Computed properties of ZrPtSTeSe2 (Cm)

This crystal was built from ZrPtSSe3 (Pm; itself made from PtSe2 by substitution) by replacing 33.3% of the Se by Te in an ordered pattern.

r2SCAN+D3(BJ): meta-GGA DFT (our DFT code), gave the structure
rVV10: plane-wave DFT (our DFT code), relaxed for itself
PBEsol: plane-wave DFT (VASP), at the r2SCAN+D3(BJ) geometry

Computing times, on virtual CPUs of a shared AMD EPYC server
Method | k-points | One run
r2SCAN+D3(BJ) (our DFT code) | 6×6×6 | 2.3 min on 2 CPUs
r2SCAN+D3(BJ) (GPAW) | 6×6×6 | not given
rVV10 (our DFT code) | 6×6×6 | 3.2 min on 1 CPU
PBEsol (VASP) | 6×6×6 | not given
MS-PBEl (VASP) | 6×6×6 | not given
r2SCAN (our DFT code) | 6×6×6 | 89 s on 2 CPUs
HSE06+D3(BJ) (our DFT code) | 6×6×6 | 1.7 min on 12 CPUs
One run is the wall time to compute the 12-atom cell from scratch, at fixed geometry with those k-points, plus any analysis of its bands, orbitals and charges, which differs between methods.

The formation energy's elemental references include the S8 molecule. The density of states is a broadened average over interpolated bands, and can be 20% or more from the value at the Fermi level itself.

Property | r2SCAN+D3(BJ) | rVV10 | PBEsol
Formation energy (eV/atom) | −0.883 | −0.748 | n/a
Volume per atom (Å³) | 23.47 | 24.25 | n/a
Density of states within 0.4 eV of E_F (states/eV per atom) | 0.14 | 0.22 | 0.21

It has no band gap in r2SCAN+D3(BJ).

Its r2SCAN+D3(BJ) energy of mixing from ZrPtSSe3 and ZrPtSTe3 in the Pm structure is +22 meV/atom.

The crystal is monoclinic (Cm). Its primitive cell in fractional coordinates:
a, b, c = 7.129, 7.129, 7.24 Å; α, β, γ = 105.81°, 105.85°, 116.48°
S 0.205 0.4509 0.6443
S 0.6935 0.9393 0.6443
Se 0.7895 0.5825 0.3593
Se 0.2768 0.0698 0.3593
Se 0.2164 0.4591 0.1755
Se 0.3159 0.0244 0.8403
Te 0.7005 0.9806 0.1811
Te 0.8292 0.5058 0.835
Zr 0.9874 0.9851 0.9536
Zr 0.4685 0.4662 0.9536
Pt 0.0076 0.0234 0.531
Pt 0.5098 0.5128 0.5225